Computed properties of K4AuH3 (Fmmm)

K4AuH3 was modelled from Cs4AuH3 (Pmmm) by rearranging the H and Au atoms into a pattern of space group Fmmm, then replacing Cs by K.

Method
PBEsol: plane-wave DFT (GPAW), gave the structure
HSE06: hybrid DFT (VASP), at the PBEsol geometry
SevenNet-0: machine-learned potential, relaxed for itself
r2SCAN: meta-GGA DFT (VASP), at the PBEsol geometry

Computing times, on virtual CPUs of a shared Intel Xeon server
Method | k-points | One run
PBEsol (GPAW) | 4×4×4 | 2.9 min on 4 CPUs
r2SCAN (VASP) | 4×4×4 | not given
MS0 (VASP) | 4×4×4 | not given
r2SCAN50 (VASP) | 2×2×2 | not given
HSE06 (VASP) | 2×2×2 | not given
SevenNet-0 | n/a | under 1 s on 1 CPU
One run is the wall time to compute the 16-atom cell from scratch, at fixed geometry with those k-points, plus any analysis of its bands, orbitals and charges, which differs between methods.

Structure
{"space_group": "Fmmm (No. 69)", "abc_angstrom": [8.686, 11.803, 15.994], "angles": [90, 90, 90], "sites": [["H", "8f", 0.25, 0.25, 0.25], ["H", "8i", 0, 0, 0.3701], ["Au", "8i", 0, 0, 0.0931], ["K", "8g", 0.3054, 0, 0], ["K", "8d", 0.25, 0, 0.25], ["K", "16m", 0, 0.2622, 0.1273], ["H", "8e", 0.25, 0.25, 0]]}

Stability
At 0 K, SevenNet-0 finds it unstable, with imaginary vibration in a supercell of 64 atoms (down to 34i cm⁻¹).

Properties
Property | Method and value
Band gap (eV) | PBEsol gives 2.14, HSE06 gives 2.79, r2SCAN gives 2.58
Formation energy (eV/atom) | PBEsol gives −0.142, SevenNet-0 gives −0.159
Volume per atom (Å³) | PBEsol gives 25.62, SevenNet-0 gives 27.14
Bulk modulus (GPa) | SevenNet-0 gives 13

In PBEsol the gap is nearly direct; the valence edge is mainly Au s and H s; the conduction edge is mainly Au p and K s. r2SCAN50 typically makes a semiconductor's gap 2.2 eV too wide. The hybrid r2SCAN50 in the program VASP disagrees on the band gap, giving 4.71 eV.